Relaxed structures: In2Ga2AsP3

Hydrostatic pressure was applied to In2Ga2AsP3. The atoms and the lattice relaxed at each pressure.

In2Ga2AsP3 (R3m), relaxed in SOGGA (VASP):
{"group": "R3m", "cell": {"a": 4.007, "c": 40.162}, "sites": [["As", "3a", 0, 0, 0.9717], ["Ga", "3a", 0, 0, 0.2838], ["Ga", "3a", 0, 0, 0.7155], ["In", "3a", 0, 0, 0.2187], ["In", "3a", 0, 0, 0.7808], ["P", "3a", 0, 0, 0.0298], ["P", "3a", 0, 0, 0.4726], ["P", "3a", 0, 0, 0.527]]}

In2Ga2AsP3 (R3m), relaxed in WC (SIESTA):
{"group": "R3m", "cell": {"a": 4.056, "c": 40.539}, "sites": [["As", "3a", 0, 0, 0.0284], ["Ga", "3a", 0, 0, 0.2841], ["Ga", "3a", 0, 0, 0.7165], ["In", "3a", 0, 0, 0.219], ["In", "3a", 0, 0, 0.7815], ["P", "3a", 0, 0, 0.4729], ["P", "3a", 0, 0, 0.5274], ["P", "3a", 0, 0, 0.9701]]}

In2Ga2AsP3 (R3m), at 0.5 GPa, relaxed in r2SCAN (our DFT code):
{"group": "R3m", "cell": {"a": 4.029, "c": 40.383}, "sites": [["As", "3a", 0, 0, 0.0282], ["Ga", "3a", 0, 0, 0.2842], ["Ga", "3a", 0, 0, 0.7163], ["In", "3a", 0, 0, 0.219], ["In", "3a", 0, 0, 0.7814], ["P", "3a", 0, 0, 0.473], ["P", "3a", 0, 0, 0.5273], ["P", "3a", 0, 0, 0.9705]]}

In2Ga2AsP3 (R3m), at 0.5 GPa, relaxed in PBEsol (our DFT code):
{"group": "R3m", "cell": {"a": 4.015, "c": 40.173}, "sites": [["As", "3a", 0, 0, 0.9717], ["Ga", "3a", 0, 0, 0.2838], ["Ga", "3a", 0, 0, 0.7155], ["In", "3a", 0, 0, 0.2188], ["In", "3a", 0, 0, 0.7807], ["P", "3a", 0, 0, 0.0298], ["P", "3a", 0, 0, 0.4726], ["P", "3a", 0, 0, 0.5271]]}

In2Ga2AsP3 (R3m), at 0.5 GPa, relaxed in SOGGA (VASP):
{"group": "R3m", "cell": {"a": 3.996, "c": 40.086}, "sites": [["As", "3a", 0, 0, 0.0283], ["Ga", "3a", 0, 0, 0.2844], ["Ga", "3a", 0, 0, 0.7163], ["In", "3a", 0, 0, 0.2193], ["In", "3a", 0, 0, 0.7813], ["P", "3a", 0, 0, 0.473], ["P", "3a", 0, 0, 0.5274], ["P", "3a", 0, 0, 0.9702]]}

In2Ga2AsP3 (R3m), at 0.5 GPa, relaxed in HSE06 (our DFT code):
{"group": "R3m", "cell": {"a": 4.034, "c": 40.409}, "sites": [["As", "3a", 0, 0, 0.0281], ["Ga", "3a", 0, 0, 0.2842], ["Ga", "3a", 0, 0, 0.7164], ["In", "3a", 0, 0, 0.2188], ["In", "3a", 0, 0, 0.7817], ["P", "3a", 0, 0, 0.4731], ["P", "3a", 0, 0, 0.5272], ["P", "3a", 0, 0, 0.9706]]}

In2Ga2AsP3 (R3m), at 0.5 GPa, relaxed in WC (SIESTA):
{"group": "R3m", "cell": {"a": 4.044, "c": 40.451}, "sites": [["As", "3a", 0, 0, 0.9716], ["Ga", "3a", 0, 0, 0.2835], ["Ga", "3a", 0, 0, 0.7159], ["In", "3a", 0, 0, 0.2185], ["In", "3a", 0, 0, 0.7809], ["P", "3a", 0, 0, 0.03], ["P", "3a", 0, 0, 0.4726], ["P", "3a", 0, 0, 0.5271]]}

In2Ga2AsP3 (R3m), at 1 GPa, relaxed in r2SCAN (our DFT code):
{"group": "R3m", "cell": {"a": 4.018, "c": 40.302}, "sites": [["As", "3a", 0, 0, 0.9718], ["Ga", "3a", 0, 0, 0.2837], ["Ga", "3a", 0, 0, 0.7158], ["In", "3a", 0, 0, 0.2186], ["In", "3a", 0, 0, 0.7809], ["P", "3a", 0, 0, 0.0296], ["P", "3a", 0, 0, 0.4727], ["P", "3a", 0, 0, 0.527]]}

In2Ga2AsP3 (R3m), at 1 GPa, relaxed in PBEsol (our DFT code):
{"group": "R3m", "cell": {"a": 4.005, "c": 40.091}, "sites": [["As", "3a", 0, 0, 0.0283], ["Ga", "3a", 0, 0, 0.2845], ["Ga", "3a", 0, 0, 0.7162], ["In", "3a", 0, 0, 0.2193], ["In", "3a", 0, 0, 0.7812], ["P", "3a", 0, 0, 0.4729], ["P", "3a", 0, 0, 0.5274], ["P", "3a", 0, 0, 0.9702]]}

In2Ga2AsP3 (R3m), at 1 GPa, relaxed in SOGGA (VASP):
{"group": "R3m", "cell": {"a": 3.985, "c": 40.009}, "sites": [["As", "3a", 0, 0, 0.9717], ["Ga", "3a", 0, 0, 0.2837], ["Ga", "3a", 0, 0, 0.7156], ["In", "3a", 0, 0, 0.2188], ["In", "3a", 0, 0, 0.7807], ["P", "3a", 0, 0, 0.0299], ["P", "3a", 0, 0, 0.4726], ["P", "3a", 0, 0, 0.527]]}

In2Ga2AsP3 (R3m), at 1 GPa, relaxed in HSE06 (our DFT code):
{"group": "R3m", "cell": {"a": 4.023, "c": 40.328}, "sites": [["As", "3a", 0, 0, 0.0281], ["Ga", "3a", 0, 0, 0.2842], ["Ga", "3a", 0, 0, 0.7164], ["In", "3a", 0, 0, 0.2188], ["In", "3a", 0, 0, 0.7816], ["P", "3a", 0, 0, 0.4731], ["P", "3a", 0, 0, 0.5272], ["P", "3a", 0, 0, 0.9706]]}

In2Ga2AsP3 (R3m), at 1 GPa, relaxed in WC (SIESTA):
{"group": "R3m", "cell": {"a": 4.033, "c": 40.369}, "sites": [["As", "3a", 0, 0, 0.0284], ["Ga", "3a", 0, 0, 0.2841], ["Ga", "3a", 0, 0, 0.7166], ["In", "3a", 0, 0, 0.2191], ["In", "3a", 0, 0, 0.7814], ["P", "3a", 0, 0, 0.4729], ["P", "3a", 0, 0, 0.5274], ["P", "3a", 0, 0, 0.97]]}

In2Ga2AsP3 (R3m), at 2 GPa, relaxed in r2SCAN (our DFT code):
{"group": "R3m", "cell": {"a": 3.998, "c": 40.149}, "sites": [["As", "3a", 0, 0, 0.9718], ["Ga", "3a", 0, 0, 0.2837], ["Ga", "3a", 0, 0, 0.7158], ["In", "3a", 0, 0, 0.2187], ["In", "3a", 0, 0, 0.7808], ["P", "3a", 0, 0, 0.0296], ["P", "3a", 0, 0, 0.4727], ["P", "3a", 0, 0, 0.527]]}

In2Ga2AsP3 (R3m), at 2 GPa, relaxed in PBEsol (our DFT code):
{"group": "R3m", "cell": {"a": 3.984, "c": 39.937}, "sites": [["As", "3a", 0, 0, 0.9717], ["Ga", "3a", 0, 0, 0.2838], ["Ga", "3a", 0, 0, 0.7155], ["In", "3a", 0, 0, 0.2189], ["In", "3a", 0, 0, 0.7806], ["P", "3a", 0, 0, 0.0299], ["P", "3a", 0, 0, 0.4726], ["P", "3a", 0, 0, 0.5271]]}

In2Ga2AsP3 (R3m), at 2 GPa, relaxed in SOGGA (VASP):
{"group": "R3m", "cell": {"a": 3.966, "c": 39.867}, "sites": [["As", "3a", 0, 0, 0.9717], ["Ga", "3a", 0, 0, 0.2837], ["Ga", "3a", 0, 0, 0.7156], ["In", "3a", 0, 0, 0.2189], ["In", "3a", 0, 0, 0.7806], ["P", "3a", 0, 0, 0.0299], ["P", "3a", 0, 0, 0.4726], ["P", "3a", 0, 0, 0.527]]}

In2Ga2AsP3 (R3m), at 2 GPa, relaxed in HSE06 (our DFT code):
{"group": "R3m", "cell": {"a": 4.003, "c": 40.176}, "sites": [["As", "3a", 0, 0, 0.9719], ["Ga", "3a", 0, 0, 0.2836], ["Ga", "3a", 0, 0, 0.7158], ["In", "3a", 0, 0, 0.2185], ["In", "3a", 0, 0, 0.781], ["P", "3a", 0, 0, 0.0295], ["P", "3a", 0, 0, 0.4728], ["P", "3a", 0, 0, 0.5269]]}

In2Ga2AsP3 (R3m), at 2 GPa, relaxed in WC (SIESTA):
{"group": "R3m", "cell": {"a": 4.011, "c": 40.215}, "sites": [["As", "3a", 0, 0, 0.0284], ["Ga", "3a", 0, 0, 0.2841], ["Ga", "3a", 0, 0, 0.7166], ["In", "3a", 0, 0, 0.2192], ["In", "3a", 0, 0, 0.7814], ["P", "3a", 0, 0, 0.4729], ["P", "3a", 0, 0, 0.5275], ["P", "3a", 0, 0, 0.97]]}
